Relaxed structures from a DFT study of interstitial Al in Cu2O (Pn-3m)

They can include metastable forms and reference structures, such as a clean host or a free molecule. Learned potentials proposed many of the starting structures, and made any amorphous part.

A periodic cell (1 Al, 36 Cu and 18 O atoms, charge +3), relaxed in r2SCAN:
55
Lattice="0 -4.2466 -8.4931 -8.4931 0 4.2466 -4.2466 8.4931 0" pbc="T T T"
O -3.188 0.893 -7.415
Cu -4.324 -2.054 -6.516
Cu -4.345 1.995 -6.461
Cu -6.49 4.277 -6.427
Cu -2.17 -0.189 -6.289
O -5.351 -0.839 -5.566
O -5.36 3.186 -5.46
O -9.607 3.064 -5.364
O -1.187 -1.281 -5.143
Cu -6.417 -1.873 -4.465
Cu -4.25 0.08 -4.365
Cu -8.468 -0.043 -4.291
Cu -6.387 2.161 -4.326
Cu -8.56 4.191 -4.339
Cu -4.29 4.182 -4.332
Cu -2.509 -2.211 -4.181
Cu -10.617 2.011 -4.207
Cu -2.107 1.855 -4.1
Cu -12.239 4.36 -3.966
O -7.395 1.05 -3.262
O -6.954 -2.916 -2.952
O -3.185 0.844 -2.979
O -8.043 5.423 -2.965
Cu -3.452 -1.028 -2.199
Cu -6.349 -0.01 -2.164
Cu -4.313 2.09 -2.154
Cu -6.687 4.313 -2.175
Cu -8.467 1.985 -2.105
Al -9.612 5.598 -2.094
Cu -8.41 -2.131 -1.961
Cu -1.578 0.29 -1.965
Cu -10.914 3.432 -2.047
Cu -4.135 6.392 -2.01
O -5.418 3.294 -1.282
O -5.357 -1.333 -1.209
O -9.516 2.917 -0.906
O -4.862 7.629 -0.836
Cu -6.362 2.137 -0.177
Cu -4.29 4.233 -0.127
Cu -8.58 4.262 -0.092
Cu -6.244 6.602 -0.133
Cu -4.38 -0.148 -0.025
Cu -2.154 2.096 -0.035
Cu -8.543 -0.123 0.052
Cu -10.689 6.333 0.169
O -7.479 5.493 0.716
O -7.361 1.042 0.937
O -3.311 1.038 0.954
O -11.799 5.183 1.113
Cu -6.446 4.387 1.798
Cu -8.546 6.384 1.944
Cu -6.328 -0.061 2.008
Cu -8.363 2.145 2.053
Cu -10.68 4.151 2.166
O -9.511 3.11 3.152

A periodic cell (1 Al, 36 Cu and 18 O atoms, charge +1), relaxed in r2SCAN:
55
Lattice="0 -4.2466 -8.4931 -8.4931 0 4.2466 -4.2466 8.4931 0" pbc="T T T"
O -3.178 0.715 -7.314
Cu -6.234 4.138 -6.525
Cu -1.992 -0.31 -6.391
Cu -4.21 -2.347 -6.329
Cu -6.333 0.052 -6.341
Cu -4.139 1.934 -6.348
O -0.793 -1.316 -5.451
O -5.273 -1.134 -5.425
O -5.087 3.197 -5.425
Cu -4.273 -0.018 -4.361
Cu -6.247 2.229 -4.351
Cu -7.535 4.345 -4.42
Cu -10.903 1.816 -4.31
Cu -4.092 4.215 -4.263
Al -9.827 4.471 -4.266
Cu -8.475 0.108 -4.187
Cu -1.887 -2.014 -4.144
Cu -6.569 -1.554 -4.093
O -7.128 -3.45 -3.427
O -3.218 1.056 -3.302
O -7.452 1.334 -3.269
O -7.249 5.653 -2.949
Cu -8.224 -2.349 -2.32
Cu -2.233 -0.001 -2.166
Cu -6.521 0.145 -2.203
Cu -4.262 2.097 -2.22
Cu -8.43 2.365 -2.09
Cu -4.332 6.328 -2.102
Cu -4.305 -1.93 -2.043
Cu -6.298 4.428 -1.992
Cu -10.613 4.284 -1.804
O -5.579 -0.991 -1.092
O -5.323 3.124 -1.144
O -5.441 7.419 -1.093
O -9.397 3.289 -0.817
Cu -8.529 0.011 -0.173
Cu -4.371 -0.036 -0.074
Cu -6.448 2.135 -0.099
Cu -0.124 -0.009 -0.037
Cu -2.091 1.993 0.01
Cu -4.263 4.024 0.041
Cu -10.731 6.344 0.013
Cu -10.543 2.16 0.061
Cu -6.468 6.417 0.061
Cu -8.432 4.408 0.278
O -7.63 1.187 0.919
O -3.187 0.89 0.988
O -11.66 5.26 1.174
O -7.441 5.531 1.348
Cu -6.775 -0.136 1.856
Cu -8.536 2.215 2.14
Cu -10.614 4.205 2.259
Cu -8.47 6.672 2.425
O -10.114 7.348 3.124
O -9.525 3.189 3.342

A periodic cell (1 Al, 36 Cu and 18 O atoms, charge +2, atomic moments summing to 0.9 μB), relaxed in r2SCAN:
55
Lattice="0 -4.2466 -8.4931 -8.4931 0 4.2466 -4.2466 8.4931 0" pbc="T T T"
O -3.193 0.754 -7.333
Cu -6.244 4.13 -6.514
Cu -2.015 -0.265 -6.392
Cu -4.158 1.958 -6.352
Cu -4.251 -2.405 -6.291
Cu -6.329 0.042 -6.337
O -0.811 -1.273 -5.457
O -5.265 -1.143 -5.409
O -5.089 3.212 -5.398
O -10.034 3.187 -5.287
Cu -4.225 -0.047 -4.354
Cu -7.529 4.308 -4.441
Cu -10.86 1.865 -4.283
Cu -6.238 2.224 -4.332
Al -9.85 4.633 -4.254
Cu -1.887 -2.031 -4.169
Cu -8.522 0.117 -4.179
Cu -4.079 4.235 -4.244
Cu -6.616 -1.502 -4.116
O -7.173 -3.436 -3.411
O -3.193 1.051 -3.297
O -7.47 1.339 -3.277
O -7.258 5.573 -3.01
Cu -8.242 -2.314 -2.311
Cu -2.206 -0.019 -2.178
Cu -6.522 0.157 -2.212
Cu -4.248 2.076 -2.208
Cu -4.343 -2.002 -2.144
Cu -8.441 2.387 -2.11
Cu -4.3 6.321 -2.108
Cu -6.289 4.389 -2.007
Cu -10.606 4.27 -1.841
O -5.549 -1.011 -1.16
O -5.314 3.103 -1.133
O -5.439 7.379 -1.105
O -9.402 3.303 -0.833
Cu -4.375 -0.061 -0.097
Cu -8.518 -0.002 -0.134
Cu -6.447 2.13 -0.082
Cu -0.125 -0.049 -0.044
Cu -2.125 1.973 0.039
Cu -4.274 4.061 0.022
Cu -10.688 6.368 0.002
Cu -10.533 2.166 0.06
Cu -6.448 6.397 0.079
Cu -8.436 4.418 0.269
O -7.619 1.182 0.949
O -3.224 0.859 1.01
O -11.61 5.283 1.166
O -7.444 5.525 1.36
Cu -6.7 -0.105 1.879
Cu -8.537 2.196 2.178
Cu -10.589 4.221 2.27
Cu -8.569 6.598 2.382
O -9.55 3.163 3.366

A periodic cell (1 Al, 36 Cu and 18 O atoms, charge +2, atomic moments summing to 0.9 μB), relaxed in r2SCAN:
55
Lattice="0 -4.2466 -8.4931 -8.4931 0 4.2466 -4.2466 8.4931 0" pbc="T T T"
O -3.17 0.884 -7.424
Cu -4.3 -2.056 -6.532
Cu -4.304 2.01 -6.462
Cu -6.502 4.27 -6.405
Cu -2.16 -0.196 -6.292
O -5.26 -0.759 -5.621
O -5.335 3.192 -5.464
O -9.604 3.027 -5.425
O -1.186 -1.263 -5.119
Cu -6.416 -1.704 -4.536
Cu -8.556 4.167 -4.406
Cu -2.549 -2.28 -4.3
Cu -8.502 0.013 -4.321
Cu -4.221 0.056 -4.294
Cu -6.401 2.198 -4.342
Cu -4.302 4.206 -4.321
Cu -10.601 1.992 -4.236
Cu -2.169 1.758 -3.961
Cu -12.146 4.359 -3.9
O -7.413 1.091 -3.283
O -7.003 -2.703 -3.06
O -8.105 5.412 -3.023
O -3.236 0.756 -2.83
Cu -3.266 -1.289 -2.16
Cu -6.327 0.046 -2.189
Cu -6.732 4.355 -2.181
Cu -4.355 2.072 -2.105
Cu -10.763 3.365 -2.064
Al -9.703 5.594 -2.139
Cu -8.417 -2.017 -1.998
Cu -8.483 1.898 -2.031
Cu -4.139 6.438 -1.997
Cu -1.603 0.265 -1.837
O -5.355 -1.309 -1.26
O -5.45 3.334 -1.294
O -9.527 2.727 -0.763
O -4.809 7.631 -0.744
Cu -6.382 2.17 -0.174
Cu -4.347 -0.174 -0.091
Cu -8.616 4.18 -0.089
Cu -4.301 4.249 -0.134
Cu -6.188 6.549 -0.098
Cu -2.184 2.119 -0.027
Cu -8.534 -0.125 0.106
Cu -10.709 6.393 0.136
O -7.491 5.449 0.665
O -3.316 1.006 0.94
O -7.36 1.077 0.968
O -11.824 5.24 1.1
Cu -6.415 4.414 1.765
Cu -8.549 6.341 1.89
Cu -6.319 -0.067 1.98
Cu -8.394 2.165 2.074
Cu -10.724 4.19 2.155
O -9.559 3.144 3.15

A periodic cell (1 Al, 36 Cu and 18 O atoms, charge +3), relaxed in HSE06:
55
Lattice="0 -4.2466 -8.4931 -8.4931 0 4.2466 -4.2466 8.4931 0" pbc="T T T"
O -3.193 0.928 -7.412
Cu -4.322 -2.057 -6.509
Cu -4.346 2.01 -6.455
Cu -6.461 4.273 -6.428
Cu -2.152 -0.158 -6.308
O -5.346 -0.844 -5.559
O -9.628 3.066 -5.378
O -5.353 3.182 -5.44
O -1.175 -1.268 -5.176
Cu -6.368 -1.894 -4.438
Cu -4.257 0.085 -4.369
Cu -8.473 -0.044 -4.285
Cu -6.398 2.144 -4.331
Cu -8.621 4.174 -4.306
Cu -4.315 4.177 -4.293
Cu -2.463 -2.237 -4.201
Cu -10.635 2.001 -4.241
Cu -2.102 1.909 -4.106
Cu -12.28 4.402 -4.025
O -7.404 1.045 -3.251
O -3.171 0.849 -3.011
O -8.021 5.403 -2.969
O -6.926 -2.979 -2.943
Cu -3.484 -1.033 -2.236
Cu -6.371 -0.039 -2.165
Cu -6.644 4.317 -2.153
Cu -8.472 2.006 -2.109
Cu -4.297 2.071 -2.14
Cu -10.923 3.481 -2.07
Al -9.582 5.637 -2.129
Cu -8.396 -2.139 -1.98
Cu -1.617 0.28 -1.962
Cu -4.166 6.381 -2.025
O -5.398 3.266 -1.256
O -5.36 -1.346 -1.188
O -9.522 2.984 -0.935
O -4.897 7.62 -0.856
Cu -6.365 2.133 -0.157
Cu -4.288 4.226 -0.103
Cu -8.563 4.271 -0.086
Cu -6.239 6.581 -0.117
Cu -8.533 -0.115 0.012
Cu -4.375 -0.134 -0.019
Cu -2.141 2.095 -0.009
Cu -10.708 6.306 0.152
O -7.482 5.495 0.732
O -7.381 1.039 0.937
O -3.3 1.033 0.976
O -11.796 5.174 1.121
Cu -6.445 4.402 1.826
Cu -6.358 -0.045 2.026
Cu -8.54 6.373 1.969
Cu -8.368 2.143 2.053
Cu -10.66 4.137 2.155
O -9.503 3.098 3.161

A periodic cell (1 Al, 36 Cu and 18 O atoms, charge +2, net moment 1 μB), relaxed in HSE06:
55
Lattice="0 -4.2466 -8.4931 -8.4931 0 4.2466 -4.2466 8.4931 0" pbc="T T T"
O -3.213 0.823 -7.307
Cu -6.294 4.162 -6.463
Cu -2.026 -0.201 -6.378
Cu -6.344 0.059 -6.37
Cu -4.272 -2.349 -6.313
Cu -4.18 2.032 -6.336
O -0.829 -1.251 -5.483
O -5.253 -1.083 -5.42
O -5.155 3.237 -5.362
O -10.015 3.186 -5.312
Cu -4.201 -0.034 -4.336
Cu -6.273 2.206 -4.326
Cu -7.554 4.338 -4.34
Al -9.877 4.649 -4.331
Cu -1.875 -2.017 -4.183
Cu -6.617 -1.509 -4.178
Cu -8.545 0.103 -4.211
Cu -10.847 1.925 -4.231
Cu -4.125 4.253 -4.224
O -7.125 -3.395 -3.405
O -7.465 1.268 -3.29
O -3.181 1.036 -3.25
O -7.181 5.593 -2.959
Cu -8.256 -2.314 -2.309
Cu -6.488 0.132 -2.213
Cu -4.228 2.067 -2.165
Cu -4.293 -2.016 -2.117
Cu -2.163 -0.016 -2.147
Cu -8.457 2.303 -2.133
Cu -4.279 6.325 -2.095
Cu -6.254 4.356 -1.978
Cu -10.574 4.203 -1.91
O -5.524 -1.036 -1.167
O -5.285 3.091 -1.084
O -5.391 7.388 -1.074
O -9.418 3.238 -0.875
Cu -8.516 0.001 -0.157
Cu -4.384 -0.07 -0.076
Cu -6.439 2.135 -0.047
Cu -10.678 6.358 -0.009
Cu -4.296 8.43 -0.039
Cu -2.16 1.992 0.051
Cu -10.546 2.125 0.051
Cu -4.262 4.082 0.058
Cu -6.435 6.403 0.072
Cu -8.443 4.375 0.199
O -7.631 1.174 0.945
O -3.249 0.873 1.037
O -11.613 5.289 1.152
O -7.471 5.496 1.29
Cu -6.704 -0.086 1.881
Cu -8.56 2.171 2.175
Cu -10.596 4.208 2.241
Cu -8.641 6.526 2.285
O -9.57 3.15 3.351

A periodic cell (1 Al, 36 Cu and 18 O atoms, charge +1), relaxed in HSE06:
55
Lattice="0 -4.2466 -8.4931 -8.4931 0 4.2466 -4.2466 8.4931 0" pbc="T T T"
Cu -4.296 4.234 -8.45
O -3.293 0.859 -7.215
Cu -2.043 -0.175 -6.397
Cu -6.402 0.151 -6.369
Cu -6.41 4.254 -6.383
Cu -4.315 -2.235 -6.333
Cu -4.261 2.101 -6.287
O -5.287 -0.951 -5.437
O -5.251 3.306 -5.333
Cu -6.508 -1.756 -4.295
Cu -4.21 0.003 -4.315
Cu -10.99 1.844 -4.271
Cu -6.353 2.274 -4.292
Al -9.845 4.309 -4.309
Cu -1.757 -1.977 -4.237
Cu -8.499 0.042 -4.233
Cu -4.146 4.258 -4.234
Cu -7.628 4.518 -4.074
O -7.051 -3.426 -3.405
O -7.446 1.205 -3.288
O -3.126 0.998 -3.232
O -6.883 5.769 -2.82
Cu -8.193 -2.328 -2.35
Cu -6.436 0.054 -2.265
Cu -4.178 2.02 -2.151
Cu -8.438 2.292 -2.171
Cu -4.13 -1.977 -2.057
Cu -2.095 -0.017 -2.107
Cu -4.274 6.306 -2.102
Cu -6.121 4.365 -1.939
Cu -10.57 4.209 -1.848
O -9.278 -1.228 -1.353
O -5.483 -1.088 -1.184
O -5.219 3.043 -1.063
O -5.312 7.413 -1.024
O -9.393 3.197 -0.871
Cu -8.502 0.039 -0.264
Cu -4.412 -0.073 -0.065
Cu -6.426 2.126 -0.065
Cu -10.661 6.322 -0.035
Cu -2.198 1.992 0.055
Cu -10.526 2.101 0.055
Cu -4.276 4.061 0.13
Cu -6.416 6.46 0.087
Cu -8.448 4.375 0.165
O -7.682 1.219 0.884
O -3.327 0.925 1.042
O -11.607 5.263 1.13
O -7.513 5.541 1.232
Cu -6.822 -0.076 1.825
Cu -8.594 2.178 2.151
Cu -10.607 4.18 2.231
Cu -8.778 6.466 2.187
O -10.234 7.286 3.029
O -9.592 3.13 3.355

A periodic cell (1 Al, 36 Cu and 18 O atoms, charge +2, net moment 1 μB), relaxed in HSE06:
55
Lattice="0 -4.2466 -8.4931 -8.4931 0 4.2466 -4.2466 8.4931 0" pbc="T T T"
O -3.176 0.934 -7.419
Cu -4.293 -2.046 -6.552
Cu -4.293 2.042 -6.444
Cu -6.467 4.268 -6.435
Cu -2.15 -0.154 -6.309
O -5.237 -0.747 -5.638
O -9.613 3.023 -5.43
O -5.334 3.203 -5.448
O -1.18 -1.246 -5.16
Cu -6.345 -1.716 -4.544
Cu -8.634 4.157 -4.355
Cu -2.488 -2.271 -4.281
Cu -8.499 0.006 -4.322
Cu -4.231 0.072 -4.297
Cu -10.616 2.001 -4.251
Cu -6.391 2.178 -4.348
Cu -4.32 4.214 -4.296
Cu -2.158 1.761 -3.955
Cu -12.21 4.417 -3.963
O -7.403 1.076 -3.29
O -7.001 -2.708 -3.1
O -8.062 5.414 -3.041
O -3.239 0.765 -2.84
Cu -3.334 -1.268 -2.173
Cu -6.347 0.009 -2.193
Cu -6.705 4.346 -2.166
Al -9.689 5.627 -2.207
Cu -4.346 2.073 -2.083
Cu -8.418 -2.014 -2.038
Cu -8.465 1.898 -2.046
Cu -10.734 3.421 -2.009
Cu -4.175 6.414 -1.996
Cu -1.646 0.251 -1.826
O -5.443 3.313 -1.253
O -5.363 -1.331 -1.246
O -9.492 2.7 -0.752
O -4.856 7.613 -0.759
Cu -4.371 -0.156 -0.083
Cu -6.385 2.158 -0.143
Cu -8.605 4.17 -0.087
Cu -4.298 4.251 -0.11
Cu -6.205 6.543 -0.073
Cu -2.169 2.12 -0.009
Cu -8.527 -0.121 0.064
Cu -10.718 6.329 0.112
O -7.499 5.448 0.677
O -3.308 1.003 0.946
O -7.371 1.052 0.975
O -11.826 5.227 1.122
Cu -6.42 4.428 1.782
Cu -8.544 6.33 1.908
Cu -6.343 -0.063 2.012
Cu -8.394 2.149 2.072
Cu -10.7 4.171 2.142
O -9.546 3.129 3.152

A periodic cell (1 Al, 36 Cu and 18 O atoms, charge +3), relaxed in DD-RSH-CAM:
55
Lattice="0 -4.2466 -8.4931 -8.4931 0 4.2466 -4.2466 8.4931 0" pbc="T T T"
O -3.24 0.941 -7.415
Cu -4.235 -2.183 -6.522
Cu -2.128 -0.149 -6.366
Cu -4.488 1.907 -6.417
Cu -6.421 4.197 -6.395
O -5.221 -1.018 -5.487
O -9.708 3.093 -5.385
O -5.409 3.085 -5.316
O -1.166 -1.276 -5.233
Cu -4.103 0.13 -4.545
Cu -8.607 4.194 -4.368
Cu -6.261 -2.014 -4.35
Cu -10.704 1.984 -4.293
Cu -8.129 -4.038 -4.159
Cu -8.486 -0.047 -4.16
Cu -6.468 2.066 -4.167
Cu -4.353 4.125 -4.225
Cu -2.427 -2.171 -4.123
O -3.021 1.069 -3.302
O -3.33 5.123 -3.068
O -7.508 1.035 -3.025
O -7.968 5.369 -2.991
O -6.873 -3.114 -2.924
Cu -3.931 -0.692 -2.359
Cu -1.769 0.217 -2.184
Cu -4.209 2.081 -2.247
Cu -11.222 3.349 -2.248
Cu -8.522 2.324 -2.119
Cu -6.565 4.306 -2.145
Al -9.504 5.376 -2.075
Cu -4.253 6.365 -2.058
Cu -8.363 -2.229 -1.977
Cu -6.476 -0.184 -2.042
O -5.35 3.171 -1.266
O -5.339 -1.555 -1.184
O -9.508 3.751 -1.226
O -5.036 7.677 -1.013
Cu -6.371 2.097 -0.181
Cu -8.552 -0.098 -0.07
Cu -4.286 4.168 -0.105
Cu -6.2 6.605 -0.052
Cu -4.351 -0.306 0.045
Cu -2.083 2.023 -0.021
Cu -10.453 2.409 -0.002
Cu -8.326 4.368 0.125
Cu -10.752 6.273 0.2
O -3.228 0.925 0.941
O -7.443 1.05 0.89
O -7.259 5.54 1.046
Cu -6.429 -0.039 1.989
Cu -8.395 2.151 2.037
Cu -6.321 4.311 2.025
Cu -8.498 6.393 2.107
Cu -10.626 4.128 2.191
O -9.459 3.108 3.205

A periodic cell (1 Al, 36 Cu and 18 O atoms, charge +2, net moment 1 μB), relaxed in DD-RSH-CAM:
55
Lattice="0 -4.2466 -8.4931 -8.4931 0 4.2466 -4.2466 8.4931 0" pbc="T T T"
O -3.242 0.823 -7.278
Cu -2.016 -0.208 -6.422
Cu -6.39 0.149 -6.358
Cu -6.311 4.19 -6.433
Cu -4.203 2.037 -6.315
Cu -4.321 -2.334 -6.227
O -0.807 -1.264 -5.561
O -5.221 -0.947 -5.47
O -5.215 3.206 -5.347
Al -9.863 4.606 -4.366
Cu -4.209 0.046 -4.305
Cu -6.327 2.178 -4.298
Cu -4.158 4.233 -4.252
Cu -1.799 -2.021 -4.22
Cu -6.595 -1.459 -4.223
Cu -8.575 0.07 -4.244
Cu -10.859 1.89 -4.214
Cu -7.553 4.378 -4.24
O -7.064 -3.387 -3.444
O -7.487 1.191 -3.265
O -3.149 1.037 -3.189
O -7.02 5.696 -2.884
Cu -8.2 -2.297 -2.374
Cu -6.446 0.095 -2.192
Cu -8.467 2.284 -2.169
Cu -4.2 -2.006 -2.091
Cu -2.13 -0.02 -2.09
Cu -4.229 2.055 -2.13
Cu -4.271 6.321 -2.098
Cu -6.201 4.345 -1.988
Cu -10.608 4.197 -1.878
O -5.448 -1.052 -1.147
O -5.298 3.07 -1.052
O -5.348 7.377 -1.039
O -9.411 3.184 -0.897
Cu -8.495 -0.02 -0.219
Cu -6.45 2.081 -0.055
Cu -4.351 -0.049 -0.035
Cu -2.183 2.016 0.044
Cu -10.659 6.35 -0.033
Cu -4.267 8.438 -0.014
Cu -10.552 2.13 0.073
Cu -4.277 4.073 0.083
Cu -6.456 6.441 0.083
Cu -8.487 4.36 0.17
O -7.65 1.139 0.929
O -3.266 0.942 1.101
O -11.647 5.296 1.095
O -7.534 5.511 1.243
Cu -6.723 -0.131 1.857
Cu -8.588 2.15 2.134
Cu -10.643 4.202 2.185
Cu -8.705 6.497 2.266
O -10.067 7.393 3.185
O -9.609 3.147 3.286

A periodic cell (1 Al, 36 Cu and 18 O atoms, charge +1), relaxed in DD-RSH-CAM:
55
Lattice="0 -4.2466 -8.4931 -8.4931 0 4.2466 -4.2466 8.4931 0" pbc="T T T"
Cu -4.278 4.226 -8.461
O -3.287 0.882 -7.23
Cu -4.288 -2.2 -6.372
Cu -2.053 -0.164 -6.401
Cu -6.397 0.156 -6.387
Cu -6.394 4.246 -6.389
Cu -4.264 2.102 -6.282
O -0.806 -1.224 -5.595
O -5.271 -0.939 -5.464
O -5.27 3.288 -5.316
Cu -6.518 -1.692 -4.284
Cu -4.202 0.005 -4.329
Cu -10.968 1.866 -4.271
Cu -6.356 2.232 -4.286
Al -9.87 4.351 -4.29
Cu -1.769 -1.975 -4.231
Cu -8.515 0.039 -4.234
Cu -4.169 4.259 -4.232
Cu -7.618 4.484 -4.095
O -7.048 -3.421 -3.404
O -7.448 1.17 -3.277
O -3.145 0.991 -3.213
O -6.888 5.751 -2.825
Cu -8.206 -2.324 -2.348
Cu -6.433 0.045 -2.239
Cu -4.127 -1.984 -2.056
Cu -2.104 -0.032 -2.104
Cu -4.19 2.025 -2.14
Cu -8.445 2.238 -2.147
Cu -4.276 6.314 -2.104
Cu -6.12 4.368 -1.929
Cu -10.589 4.188 -1.832
O -5.464 -1.082 -1.166
O -5.222 3.052 -1.05
O -5.315 7.41 -1.016
O -9.404 3.161 -0.869
Cu -8.505 0.029 -0.259
Cu -4.385 -0.064 -0.055
Cu -6.43 2.128 -0.062
Cu -2.178 2.009 0.045
Cu -10.661 6.329 -0.039
Cu -10.535 2.076 0.067
Cu -4.27 4.077 0.128
Cu -6.428 6.452 0.081
Cu -8.455 4.345 0.155
O -7.674 1.202 0.884
O -3.291 0.935 1.042
O -11.619 5.274 1.109
O -7.531 5.525 1.216
Cu -6.804 -0.068 1.836
Cu -8.589 2.178 2.134
Cu -10.616 4.19 2.206
Cu -8.771 6.476 2.188
O -10.2 7.326 3.056
O -9.589 3.144 3.323

A periodic cell (1 Al, 36 Cu and 18 O atoms, charge +2, net moment 1 μB), relaxed in DD-RSH-CAM:
55
Lattice="0 -4.2466 -8.4931 -8.4931 0 4.2466 -4.2466 8.4931 0" pbc="T T T"
O -3.201 0.932 -7.425
Cu -4.281 -2.047 -6.573
Cu -4.293 2.042 -6.414
Cu -6.438 4.263 -6.442
Cu -2.145 -0.135 -6.33
O -5.249 -0.787 -5.648
O -9.623 3.015 -5.411
O -5.348 3.197 -5.417
O -1.131 -1.215 -5.218
Cu -6.344 -1.796 -4.557
Cu -6.415 2.154 -4.356
Cu -2.452 -2.212 -4.302
Cu -8.519 -0.012 -4.345
Cu -4.256 0.09 -4.329
Cu -8.639 4.167 -4.349
Cu -4.356 4.212 -4.256
Cu -10.629 2 -4.237
Cu -2.15 1.75 -3.958
Cu -12.2 4.375 -3.934
O -7.437 1.065 -3.314
O -6.92 -2.815 -3.07
O -8.045 5.472 -3.104
O -3.259 0.785 -2.862
Cu -3.342 -1.208 -2.162
Cu -6.366 0.005 -2.23
Cu -6.692 4.376 -2.171
Al -9.598 5.661 -2.174
Cu -8.355 -2.041 -2.051
Cu -8.476 1.874 -2.056
Cu -4.359 2.084 -2.089
Cu -10.74 3.43 -1.975
Cu -4.182 6.421 -1.965
Cu -1.614 0.296 -1.82
O -5.358 -1.282 -1.283
O -5.46 3.297 -1.231
O -9.446 2.659 -0.722
O -4.875 7.593 -0.709
Cu -8.652 4.211 -0.152
Cu -4.379 -0.114 -0.079
Cu -6.389 2.146 -0.124
Cu -4.331 4.243 -0.09
Cu -8.52 -0.11 0.047
Cu -2.14 2.127 -0.015
Cu -6.235 6.537 -0.027
Cu -10.727 6.347 0.113
O -7.527 5.425 0.707
O -7.365 1.031 0.987
O -3.269 1.015 0.957
O -11.869 5.241 1.138
Cu -6.428 4.402 1.793
Cu -8.555 6.338 1.926
Cu -6.346 -0.075 2.033
Cu -8.39 2.141 2.057
Cu -10.718 4.169 2.112
O -9.548 3.125 3.103

A periodic cell (36 Cu and 18 O atoms), relaxed in HSE06:
54
Lattice="0 -4.2466 -8.4931 -8.4931 0 4.2466 -4.2466 8.4931 0" pbc="T T T"
O -3.166 1.088 -7.445
Cu -4.227 -2.112 -6.373
Cu -6.347 0.018 -6.363
Cu -2.104 0.027 -6.388
Cu -4.21 2.156 -6.374
Cu -6.335 4.269 -6.372
O -5.281 -1.046 -5.309
O -1.046 -1.039 -5.331
O -9.515 3.226 -5.293
O -5.257 3.225 -5.307
Cu -2.094 -2.097 -4.253
Cu -6.322 2.157 -4.255
Cu -8.462 -4.231 -4.242
Cu -6.34 -2.108 -4.242
Cu -8.459 0.018 -4.248
Cu -4.22 0.021 -4.249
Cu -10.584 2.157 -4.247
Cu -8.441 4.287 -4.23
Cu -4.2 4.277 -4.229
O -7.395 -3.172 -3.176
O -7.395 1.097 -3.202
O -3.159 1.086 -3.186
O -7.383 5.339 -3.171
Cu -8.48 -2.107 -2.142
Cu -4.22 -2.103 -2.124
Cu -6.349 0.024 -2.136
Cu -2.101 0.021 -2.124
Cu -8.454 2.149 -2.13
Cu -4.224 2.138 -2.12
Cu -10.577 4.265 -2.114
Cu -6.334 4.262 -2.113
Cu -4.212 6.394 -2.106
O -5.299 -1.048 -1.075
O -9.515 3.199 -1.055
O -5.29 3.186 -1.05
O -5.289 7.454 -1.058
Cu -8.474 0.001 -0.005
Cu -4.233 0.009 -0.008
Cu -10.585 2.143 0.001
Cu -6.353 2.123 0.007
Cu -2.102 2.128 0.007
Cu -8.461 4.267 0.01
Cu -4.226 4.261 -0.004
Cu -10.588 6.387 0.007
Cu -6.346 6.393 0.01
O -7.414 1.057 1.067
O -3.171 1.066 1.061
O -11.633 5.332 1.091
O -7.405 5.333 1.075
Cu -6.346 0.021 2.133
Cu -8.466 2.125 2.133
Cu -10.577 4.257 2.142
Cu -8.458 6.407 2.141
O -9.522 3.186 3.199

A periodic cell (36 Cu and 18 O atoms), relaxed in DD-RSH-CAM:
54
Lattice="0 -4.2466 -8.4931 -8.4931 0 4.2466 -4.2466 8.4931 0" pbc="T T T"
O -3.169 1.078 -7.429
Cu -4.238 -2.108 -6.381
Cu -2.114 0.017 -6.362
Cu -4.23 2.14 -6.371
Cu -6.36 4.26 -6.38
O -5.304 -1.045 -5.326
O -1.054 -1.047 -5.303
O -9.552 3.188 -5.327
O -5.305 3.192 -5.318
Cu -6.364 -2.103 -4.251
Cu -2.116 -2.116 -4.25
Cu -8.479 0.012 -4.258
Cu -4.24 0.002 -4.254
Cu -10.607 2.134 -4.255
Cu -6.363 2.129 -4.255
Cu -8.496 4.252 -4.26
Cu -4.24 4.252 -4.257
Cu -8.472 -4.224 -4.247
O -7.419 -3.16 -3.184
O -7.425 1.075 -3.186
O -3.174 1.061 -3.196
O -7.433 5.314 -3.198
Cu -8.481 -2.1 -2.121
Cu -4.243 -2.114 -2.132
Cu -6.362 0.011 -2.128
Cu -2.107 0.008 -2.134
Cu -8.48 2.148 -2.127
Cu -4.226 2.131 -2.139
Cu -10.597 4.274 -2.124
Cu -6.362 4.256 -2.14
Cu -4.222 6.384 -2.137
O -5.294 -1.045 -1.066
O -9.542 3.206 -1.063
O -5.282 3.206 -1.084
O -5.274 7.457 -1.079
Cu -8.479 0.024 -0.007
Cu -4.23 0.022 -0.013
Cu -10.605 2.126 -0.011
Cu -6.343 2.146 -0.019
Cu -2.106 2.139 -0.009
Cu -8.469 4.279 -0.025
Cu -4.227 4.266 -0.009
Cu -10.599 6.377 -0.014
Cu -6.34 6.399 -0.022
O -7.406 1.088 1.045
O -7.401 5.343 1.039
O -3.169 1.083 1.054
O -11.667 5.307 1.053
Cu -6.358 0.017 2.109
Cu -8.474 2.136 2.111
Cu -10.598 4.251 2.11
Cu -6.351 4.276 2.105
Cu -8.477 6.388 2.102
O -9.537 3.193 3.172
